Relaxed structures: TaMoN

In TaMoN, one Ta atom in 8 was replaced by Na, Ag or Pb. All runs used one cell of 24 atoms, in which the atoms and the lattice relaxed.

Na substituting for Ta in TaMoN (P4/nmm), 1 in 8, relaxed in r2SCAN:
{"group": "I4mm", "cell": {"a": 6.183, "c": 15.537}, "sites": [["Mo", "2a", 0, 0, 0.2971], ["Mo", "2a", 0, 0, 0.7938], ["Mo", "4b", 0, 0.5, 0.2973], ["Mo", "8c", 0.2496, 0.2496, 0.203], ["N", "2a", 0, 0, 0.437], ["N", "2a", 0, 0, 0.9317], ["N", "4b", 0, 0.5, 0.4385], ["N", "8c", 0.2389, 0.2389, 0.5619], ["Na", "2a", 0, 0, 0.0755], ["Ta", "2a", 0, 0, 0.5855], ["Ta", "4b", 0, 0.5, 0.0847], ["Ta", "8c", 0.2473, 0.2473, 0.9197]]}

Na substituting for Ta in TaMoN (P4/nmm), 1 in 8, relaxed in PBEsol:
{"group": "I4mm", "cell": {"a": 6.157, "c": 15.424}, "sites": [["Mo", "2a", 0, 0, 0.2975], ["Mo", "2a", 0, 0, 0.7937], ["Mo", "4b", 0, 0.5, 0.2973], ["Mo", "8c", 0.2494, 0.2494, 0.2027], ["N", "2a", 0, 0, 0.4372], ["N", "2a", 0, 0, 0.9314], ["N", "4b", 0, 0.5, 0.4378], ["N", "8c", 0.24, 0.24, 0.5624], ["Na", "2a", 0, 0, 0.0758], ["Ta", "2a", 0, 0, 0.585], ["Ta", "4b", 0, 0.5, 0.0834], ["Ta", "8c", 0.2475, 0.2475, 0.9205]]}

Na substituting for Ta in TaMoN (P4/nmm), 1 in 8, relaxed in r2SCAN+SOC:
{"group": "I4mm", "cell": {"a": 6.181, "c": 15.54}, "sites": [["Mo", "2a", 0, 0, 0.2972], ["Mo", "2a", 0, 0, 0.7938], ["Mo", "4b", 0, 0.5, 0.2974], ["Mo", "8c", 0.2496, 0.2496, 0.2029], ["N", "2a", 0, 0, 0.437], ["N", "2a", 0, 0, 0.9318], ["N", "4b", 0, 0.5, 0.4386], ["N", "8c", 0.2389, 0.2389, 0.5618], ["Na", "2a", 0, 0, 0.0755], ["Ta", "2a", 0, 0, 0.5856], ["Ta", "4b", 0, 0.5, 0.0847], ["Ta", "8c", 0.2474, 0.2474, 0.9197]]}

Na substituting for Ta in TaMoN (P4/nmm), 1 in 8, relaxed in HSE06:
{"group": "I4mm", "cell": {"a": 6.163, "c": 15.454}, "sites": [["Mo", "2a", 0, 0, 0.2967], ["Mo", "2a", 0, 0, 0.7935], ["Mo", "4b", 0, 0.5, 0.2969], ["Mo", "8c", 0.2499, 0.2499, 0.2034], ["N", "2a", 0, 0, 0.4366], ["N", "2a", 0, 0, 0.9316], ["N", "4b", 0, 0.5, 0.4379], ["N", "8c", 0.2389, 0.2389, 0.562], ["Na", "2a", 0, 0, 0.0761], ["Ta", "2a", 0, 0, 0.5853], ["Ta", "4b", 0, 0.5, 0.0847], ["Ta", "8c", 0.2472, 0.2472, 0.9199]]}

Na substituting for Ta in TaMoN (P4/nmm), 1 in 8, relaxed in HISS:
{"group": "I4mm", "cell": {"a": 6.146, "c": 15.415}, "sites": [["Mo", "2a", 0, 0, 0.2964], ["Mo", "2a", 0, 0, 0.7936], ["Mo", "4b", 0, 0.5, 0.2969], ["Mo", "8c", 0.2498, 0.2498, 0.7036], ["N", "2a", 0, 0, 0.4366], ["N", "2a", 0, 0, 0.9318], ["N", "4b", 0, 0.5, 0.4383], ["N", "8c", 0.2385, 0.2385, 0.5617], ["Na", "2a", 0, 0, 0.0761], ["Ta", "2a", 0, 0, 0.5853], ["Ta", "4b", 0, 0.5, 0.0851], ["Ta", "8c", 0.2472, 0.2472, 0.9196]]}

Ag substituting for Ta in TaMoN (P4/nmm), 1 in 8, relaxed in r2SCAN:
{"group": "I4mm", "cell": {"a": 6.216, "c": 15.513}, "sites": [["Ag", "2a", 0, 0, 0.1015], ["Mo", "2a", 0, 0, 0.2955], ["Mo", "2a", 0, 0, 0.7952], ["Mo", "4b", 0, 0.5, 0.2966], ["Mo", "8c", 0.2469, 0.2469, 0.702], ["N", "2a", 0, 0, 0.4342], ["N", "2a", 0, 0, 0.9343], ["N", "4b", 0, 0.5, 0.4374], ["N", "8c", 0.2337, 0.2337, 0.5595], ["Ta", "2a", 0, 0, 0.585], ["Ta", "4b", 0, 0.5, 0.0831], ["Ta", "8c", 0.2467, 0.2467, 0.9185]]}

Ag substituting for Ta in TaMoN (P4/nmm), 1 in 8, relaxed in PBEsol:
{"group": "I4mm", "cell": {"a": 6.189, "c": 15.395}, "sites": [["Ag", "2a", 0, 0, 0.1017], ["Mo", "2a", 0, 0, 0.2959], ["Mo", "2a", 0, 0, 0.7954], ["Mo", "4b", 0, 0.5, 0.2965], ["Mo", "8c", 0.2471, 0.2471, 0.7017], ["N", "2a", 0, 0, 0.4346], ["N", "2a", 0, 0, 0.9342], ["N", "4b", 0, 0.5, 0.4367], ["N", "8c", 0.2353, 0.2353, 0.5601], ["Ta", "2a", 0, 0, 0.5846], ["Ta", "4b", 0, 0.5, 0.0817], ["Ta", "8c", 0.2469, 0.2469, 0.9192]]}

Ag substituting for Ta in TaMoN (P4/nmm), 1 in 8, relaxed in r2SCAN+SOC:
{"group": "I4mm", "cell": {"a": 6.215, "c": 15.515}, "sites": [["Ag", "2a", 0, 0, 0.1014], ["Mo", "2a", 0, 0, 0.2956], ["Mo", "2a", 0, 0, 0.7952], ["Mo", "4b", 0, 0.5, 0.2967], ["Mo", "8c", 0.2469, 0.2469, 0.702], ["N", "2a", 0, 0, 0.4343], ["N", "2a", 0, 0, 0.9343], ["N", "4b", 0, 0.5, 0.4375], ["N", "8c", 0.2337, 0.2337, 0.5595], ["Ta", "2a", 0, 0, 0.5851], ["Ta", "4b", 0, 0.5, 0.0831], ["Ta", "8c", 0.2467, 0.2467, 0.9184]]}

Ag substituting for Ta in TaMoN (P4/nmm), 1 in 8, relaxed in HSE06:
{"group": "I4mm", "cell": {"a": 6.196, "c": 15.436}, "sites": [["Ag", "2a", 0, 0, 0.101], ["Mo", "2a", 0, 0, 0.2949], ["Mo", "2a", 0, 0, 0.7947], ["Mo", "4b", 0, 0.5, 0.2964], ["Mo", "8c", 0.2466, 0.2466, 0.7025], ["N", "2a", 0, 0, 0.4339], ["N", "2a", 0, 0, 0.9337], ["N", "4b", 0, 0.5, 0.437], ["N", "8c", 0.2335, 0.2335, 0.5597], ["Ta", "2a", 0, 0, 0.5849], ["Ta", "4b", 0, 0.5, 0.0833], ["Ta", "8c", 0.2466, 0.2466, 0.9186]]}

Ag substituting for Ta in TaMoN (P4/nmm), 1 in 8, relaxed in HISS:
{"group": "I4mm", "cell": {"a": 6.178, "c": 15.402}, "sites": [["Ag", "2a", 0, 0, 0.1006], ["Mo", "2a", 0, 0, 0.2948], ["Mo", "2a", 0, 0, 0.7946], ["Mo", "4b", 0, 0.5, 0.2964], ["Mo", "8c", 0.2466, 0.2466, 0.7027], ["N", "2a", 0, 0, 0.4341], ["N", "2a", 0, 0, 0.9338], ["N", "4b", 0, 0.5, 0.4375], ["N", "8c", 0.2332, 0.2332, 0.5595], ["Ta", "2a", 0, 0, 0.585], ["Ta", "4b", 0, 0.5, 0.0837], ["Ta", "8c", 0.2468, 0.2468, 0.9183]]}

Pb substituting for Ta in TaMoN (P4/nmm), 1 in 8, relaxed in r2SCAN:
{"group": "I4mm", "cell": {"a": 6.243, "c": 15.642}, "sites": [["Mo", "2a", 0, 0, 0.2993], ["Mo", "2a", 0, 0, 0.7954], ["Mo", "4b", 0, 0.5, 0.2983], ["Mo", "8c", 0.246, 0.246, 0.7031], ["N", "2a", 0, 0, 0.4344], ["N", "2a", 0, 0, 0.9361], ["N", "4b", 0, 0.5, 0.4378], ["N", "8c", 0.2315, 0.2315, 0.5577], ["Pb", "2a", 0, 0, 0.0993], ["Ta", "2a", 0, 0, 0.5847], ["Ta", "4b", 0, 0.5, 0.0825], ["Ta", "8c", 0.248, 0.248, 0.9176]]}

Pb substituting for Ta in TaMoN (P4/nmm), 1 in 8, relaxed in PBEsol:
{"group": "I4mm", "cell": {"a": 6.216, "c": 15.517}, "sites": [["Mo", "2a", 0, 0, 0.2994], ["Mo", "2a", 0, 0, 0.7959], ["Mo", "4b", 0, 0.5, 0.2981], ["Mo", "8c", 0.2457, 0.2457, 0.7029], ["N", "2a", 0, 0, 0.4347], ["N", "2a", 0, 0, 0.936], ["N", "4b", 0, 0.5, 0.4369], ["N", "8c", 0.2327, 0.2327, 0.5583], ["Pb", "2a", 0, 0, 0.0997], ["Ta", "2a", 0, 0, 0.5843], ["Ta", "4b", 0, 0.5, 0.081], ["Ta", "8c", 0.2484, 0.2484, 0.9183]]}

Pb substituting for Ta in TaMoN (P4/nmm), 1 in 8, relaxed in r2SCAN+SOC:
{"group": "I4mm", "cell": {"a": 6.243, "c": 15.636}, "sites": [["Mo", "2a", 0, 0, 0.2994], ["Mo", "2a", 0, 0, 0.7955], ["Mo", "4b", 0, 0.5, 0.2983], ["Mo", "8c", 0.2458, 0.2458, 0.7029], ["N", "2a", 0, 0, 0.4343], ["N", "2a", 0, 0, 0.9363], ["N", "4b", 0, 0.5, 0.4378], ["N", "8c", 0.2311, 0.2311, 0.5575], ["Pb", "2a", 0, 0, 0.1014], ["Ta", "2a", 0, 0, 0.5847], ["Ta", "4b", 0, 0.5, 0.0821], ["Ta", "8c", 0.2478, 0.2478, 0.9176]]}

Pb substituting for Ta in TaMoN (P4/nmm), 1 in 8, relaxed in HSE06:
{"group": "I4mm", "cell": {"a": 6.219, "c": 15.547}, "sites": [["Mo", "2a", 0, 0, 0.2992], ["Mo", "2a", 0, 0, 0.7954], ["Mo", "4b", 0, 0.5, 0.298], ["Mo", "8c", 0.246, 0.246, 0.703], ["N", "2a", 0, 0, 0.4343], ["N", "2a", 0, 0, 0.9369], ["N", "4b", 0, 0.5, 0.4374], ["N", "8c", 0.2323, 0.2323, 0.5579], ["Pb", "2a", 0, 0, 0.1001], ["Ta", "2a", 0, 0, 0.5844], ["Ta", "4b", 0, 0.5, 0.0821], ["Ta", "8c", 0.248, 0.248, 0.9177]]}

Pb substituting for Ta in TaMoN (P4/nmm), 1 in 8, relaxed in HISS:
{"group": "I4mm", "cell": {"a": 6.198, "c": 15.492}, "sites": [["Mo", "2a", 0, 0, 0.299], ["Mo", "2a", 0, 0, 0.796], ["Mo", "4b", 0, 0.5, 0.298], ["Mo", "8c", 0.246, 0.246, 0.7028], ["N", "2a", 0, 0, 0.4343], ["N", "2a", 0, 0, 0.9389], ["N", "4b", 0, 0.5, 0.4379], ["N", "8c", 0.2326, 0.2326, 0.5575], ["Pb", "2a", 0, 0, 0.1005], ["Ta", "2a", 0, 0, 0.5843], ["Ta", "4b", 0, 0.5, 0.0824], ["Ta", "8c", 0.2482, 0.2482, 0.9173]]}
